Relaxed structures: AgInBi

Films of AgInBi with (001) faces were cut to different thicknesses. Each has the bulk's composition, and bare surfaces. Indices refer to the conventional cell of the ordered crystal (Immm). The in-plane lattice was held at the bulk's, and all atoms relaxed.

AgInBi (Immm), relaxed in PBEsol:
{"group": "Immm", "cell": {"a": 4.166, "b": 5.927, "c": 11.737}, "sites": [["Ag", "4i", 0, 0, 0.3789], ["Bi", "4j", 0, 0.5, 0.2954], ["In", "4g", 0, 0.2429, 0]]}

The (001) surface of AgInBi (Immm), 5.9 Å film, relaxed in r2SCAN:
6
Lattice="5.9561 0 0 0 4.237 0 0 0 17.8033" pbc="T T F"
Bi 2.978 0 6.851
Ag 0 0 7.439
In 1.523 2.118 8.902
In 4.433 2.118 8.902
Ag 0 0 10.364
Bi 2.978 0 10.952

The (001) surface of AgInBi (Immm), 5.9 Å film, relaxed in PBEsol:
6
Lattice="5.9273 0 0 0 4.1664 0 0 0 17.8033" pbc="T T F"
Bi 2.964 0 6.901
Ag 0 0 7.445
In 1.503 2.083 8.902
In 4.424 2.083 8.902
Ag 0 0 10.358
Bi 2.964 0 10.902

The (001) surface of AgInBi (Immm), 11.7 Å film, relaxed in r2SCAN:
12
Lattice="5.9561 0 0 0 4.237 0 0 0 23.6716" pbc="T T F"
Bi 2.978 0 6.699
Ag 0 0 7.505
In 1.535 2.118 8.781
In 4.421 2.118 8.781
Ag 0 0 10.463
Bi 2.978 0 11.103
Bi 0 2.118 12.568
Ag 2.978 2.118 13.209
In 1.443 0 14.89
In 4.513 0 14.89
Ag 2.978 2.118 16.167
Bi 0 2.118 16.972

The (001) surface of AgInBi (Immm), 11.7 Å film, relaxed in PBEsol:
12
Lattice="5.9273 0 0 0 4.1664 0 0 0 23.6716" pbc="T T F"
Bi 2.964 0 6.732
Ag 0 0 7.532
In 1.523 2.083 8.837
In 4.404 2.083 8.837
Ag 0 0 10.435
Bi 2.964 0 11.169
Bi 0 2.083 12.503
Ag 2.964 2.083 13.237
In 1.44 0 14.834
In 4.487 0 14.834
Ag 2.964 2.083 16.14
Bi 0 2.083 16.94

The (001) surface of AgInBi (Immm), 17.6 Å film, relaxed in r2SCAN:
18
Lattice="5.9561 0 0 0 4.237 0 0 0 29.54" pbc="T T F"
Bi 2.978 0 6.674
Ag 0 0 7.469
In 1.54 2.118 8.739
In 4.417 2.118 8.739
Ag 0 0 10.4
Bi 2.978 0 11.15
Bi 0 2.118 12.477
Ag 2.978 2.118 13.287
In 1.454 0 14.77
In 4.502 0 14.77
Ag 2.978 2.118 16.253
Bi 0 2.118 17.063
Bi 2.978 0 18.39
Ag 0 0 19.14
In 1.54 2.118 20.801
In 4.417 2.118 20.801
Ag 0 0 22.071
Bi 2.978 0 22.866

The (001) surface of AgInBi (Immm), 17.6 Å film, relaxed in PBEsol:
18
Lattice="5.9273 0 0 0 4.1664 0 0 0 29.54" pbc="T T F"
Bi 2.964 0 6.765
Ag 0 0 7.532
In 1.526 2.083 8.839
In 4.402 2.083 8.839
Ag 0 0 10.423
Bi 2.964 0 11.227
Bi 0 2.083 12.47
Ag 2.964 2.083 13.323
In 1.445 0 14.77
In 4.482 0 14.77
Ag 2.964 2.083 16.217
Bi 0 2.083 17.07
Bi 2.964 0 18.313
Ag 0 0 19.117
In 1.526 2.083 20.701
In 4.402 2.083 20.701
Ag 0 0 22.008
Bi 2.964 0 22.775
